Relaxed structures: BiSbO4

The amount of Pb in BiSbO4 was varied, by putting it in place of one Bi atom in cells of 36 and 24 atoms. In each cell the atoms and the lattice relaxed.

BiSbO4 (C2/c), relaxed in PBE (VASP):
{"group": "C2/c", "cell": {"a": 12.158, "b": 4.971, "c": 5.645, "beta": 103.63}, "sites": [["Bi", "4e", 0, 0.2633, 0.75], ["O", "8f", 0.0964, 0.4097, 0.4609], ["O", "8f", 0.1857, 0.0212, 0.2003], ["Sb", "4d", 0.25, 0.25, 0.5]]}

Pb substituting for Bi in BiSbO4 (C2/c), 16.7% Pb, spin-polarized, relaxed in PBE (VASP):
36
Lattice="1.3555 -4.9705 -5.5228 -4.715 2.4857 -5.6474 7.4246 2.4845 -5.3982" pbc="T T T"
O 5.359 0.051 -12.595
Bi 3.023 -1.324 -12.422
Bi 3.052 3.655 -12.431
O 0.736 0.053 -12.263
O 3.951 2.054 -11.231
Sb -0.323 -1.243 -11.11
O 1.484 -2.02 -10.866
O 1.475 2.936 -10.846
O -1.373 -2.542 -9.956
O 4.696 -0.03 -9.82
Bi 2.376 1.324 -9.669
O 0.047 -0.034 -9.508
O 6.116 -2.538 -9.376
O -2.816 0.43 -8.599
O 3.259 -2.01 -8.467
O 3.271 2.927 -8.485
Sb -0.995 -3.72 -8.342
Sb -1.013 1.234 -8.339
Sb 5.066 -1.238 -8.218
O 0.804 -2.922 -8.067
O 0.789 2.054 -8.107
O 6.881 -0.458 -7.956
O -2.07 2.526 -7.193
O 4.01 0.057 -7.06
Bi 1.718 -1.321 -6.901
O -0.615 0.044 -6.742
O 5.453 2.538 -6.614
O 2.582 -2.943 -5.717
O 2.581 2.044 -5.742
Sb -1.669 -1.248 -5.595
Sb 4.382 1.252 -5.464
O 0.131 -2.054 -5.328
O 3.29 -0.063 -4.318
Bi 1.01 -3.664 -4.143
Pb 1.017 1.28 -4.137
O -1.257 -0.062 -3.967

Pb substituting for Bi in BiSbO4 (C2/c), 25% Pb, spin-polarized, relaxed in PBE (VASP):
24
Lattice="6.0672 -2.4868 0.1507 -1.3317 4.972 5.5482 -1.3299 -4.9708 5.5475" pbc="T T T"
O 1.945 -0.043 1.253
O 3.461 -2.504 1.665
O 0.573 -2.058 2.583
Sb 2.366 -1.238 2.863
O 4.158 -0.422 3.133
O 1.306 0.015 4.044
Bi -0.974 3.657 4.161
Bi 5.04 -3.825 4.313
O 2.761 -2.463 4.428
O -0.112 -2.936 5.332
O -0.084 2.05 5.362
Sb 1.691 -3.721 5.619
Sb 1.72 1.237 5.612
O 3.494 -4.507 5.878
O 3.521 0.441 5.897
O 0.661 0.008 6.826
Bi -1.645 1.318 6.93
Pb 4.389 -6.171 7.091
O 2.075 -2.505 7.202
O -0.775 -2.009 8.134
Sb 1.035 -1.244 8.399
O 2.847 -0.46 8.665
O -0.023 0.022 9.589
O 1.436 -2.47 9.979
